Sr4Mg4SnSb3 (Pm)

This crystal was built from SrMgSn (Pnma) by replacing 75% of the Sn by Ga in an ordered pattern, then replacing Ga by Sb.

We optimised the atoms and lattice with plane-wave r2SCAN in VASP, keeping the symmetry. We then ran the hybrid HSE06 (VASP) on the result. For comparison we relaxed it with PBEsol (VASP) and the machine-learned potential PET-OMAD-S.

Computing times, on virtual CPUs of a shared Intel Xeon server
Method | k-points | One run
r2SCAN (VASP) | 4×7×4 | not given
r2SCAN (GPAW) | 4×7×4 | 10 min on 8 CPUs
PBEsol (VASP) | 4×7×4 | not given
HLE17 (VASP) | 4×7×4 | not given
HSE06 (VASP) | 4×6×4 | not given
PET-OMAD-S | n/a | under 1 s on 1 CPU
One run is the wall time to compute the 12-atom cell from scratch, at fixed geometry with those k-points, plus any analysis of its bands, orbitals and charges, which differs between methods. HSE06 (VASP) takes its exact exchange from every second k-point along each axis.

HSE06 tends to make a metal's bands too wide and its moments too large, so a GGA is often nearer to measurement. The density of states is a broadened average over interpolated bands, and can be 20% or more from the value at the Fermi level itself.

The crystal is monoclinic (Pm). Its primitive cell in POSCAR format:
Sr4Mg4SnSb3
1.0
7.905 0 -0.0673
0 4.6932 0
-0.0803 0 9.6809
Mg Sr Sb Sn
4 4 3 1
Direct
0.6432 0.25 0.0689
0.3538 0.75 0.9248
0.8632 0.75 0.5602
0.1394 0.25 0.4532
0.5302 0.25 0.6752
0.4699 0.75 0.3207
0.9813 0.75 0.1837
0.0191 0.25 0.8182
0.7722 0.25 0.3807
0.7224 0.75 0.9003
0.276 0.25 0.1009
0.2293 0.75 0.6133

Method | Formation energy (eV/atom) | Volume per atom (Å³) | Bulk modulus (GPa) | Density of states within 0.4 eV of E_F (states/eV per atom)
r2SCAN | −0.753 | 29.93 | n/a | 0.42
HSE06 | n/a | n/a | n/a | 0.35
PBEsol | −0.677 | 28.89 | n/a | 0.47
PET-OMAD-S | −0.673 | 28.80 | 35 | n/a

It has no band gap in r2SCAN. It has none in HSE06 either.

At 0 K, PET-OMAD-S finds no imaginary vibration in a supercell of 48 atoms.